Hf3Ru2Fe (P4/mmm)

Hf3Ru2Fe was modelled from Hf3Ru2Ni (P4/mmm) by replacing Ni by Cu, then replacing Cu by Fe.

The DFT code relaxed the cell in r2SCAN, with the DFT code's soft PAW datasets, plane waves to 500 eV, Gaussian smearing of 0.1 eV. A copy was also relaxed with PBEsol and the machine-learned potential MACE-MPA-0.

Computing times, on virtual CPUs of a shared Intel Xeon server
Method | k-points | One run
r2SCAN | 11×11×4 | 1.8 min on 4 CPUs
PBEsol | 11×11×4 | 1.9 min on 2 CPUs
r2SCAN+rVV10 | 11×11×4 | 1.7 min on 2 CPUs
MACE-MPA-0 | n/a | under 1 s on 1 CPU
One run is the wall time to compute the 6-atom cell from scratch, at fixed geometry with those k-points, plus any analysis of its bands, orbitals and charges, which differs between methods.

r2SCAN tends to overstate a metal's moments. The density of states is a broadened average over interpolated bands, and can be 20% or more from the value at the Fermi level itself. Bulk Hf3Ru2Fe was computed with parallel spins. At its relaxed geometry under PBEsol, one antiparallel start ends within 15 meV per magnetic atom, so the true order is left open. That test may not hold for r2SCAN, which finds much larger moments.

Property | r2SCAN | PBEsol | MACE-MPA-0
Formation energy (eV/atom) | −0.618 | −0.612 | −0.639
Spin moment per atom (μB) | 0.05 | 0.02 | n/a
Volume per atom (Å³) | 16.42 | 16.00 | 16.53
Bulk modulus (GPa) | n/a | 204 | 184
Density of states at E_F (states/eV per atom) | 0.27 | 0.32 | n/a
Shear modulus (GPa) | n/a | 94 | 86
Debye temperature from elasticity (K) | n/a | 346 | 332
Highest phonon at Γ (cm⁻¹) | 243 | 239 | 227

It has no band gap in r2SCAN, and the states at the Fermi level are mainly Hf d, Ru d and Fe d.

At 0 K, r2SCAN finds no imaginary vibration at the zone centre.

data_Hf3Ru2Fe
_symmetry_space_group_name_H-M 'P4/mmm'
_symmetry_Int_Tables_number 123
_cell_length_a 3.209
_cell_length_b 3.209
_cell_length_c 9.571
_cell_angle_alpha 90
_cell_angle_beta 90
_cell_angle_gamma 90
loop_
_atom_site_label
_atom_site_fract_x
_atom_site_fract_y
_atom_site_fract_z
Fe1 0.5 0.5 0.5
Ru1 0.5 0.5 0.1685
Hf1 0 0 0
Hf2 0 0 0.3394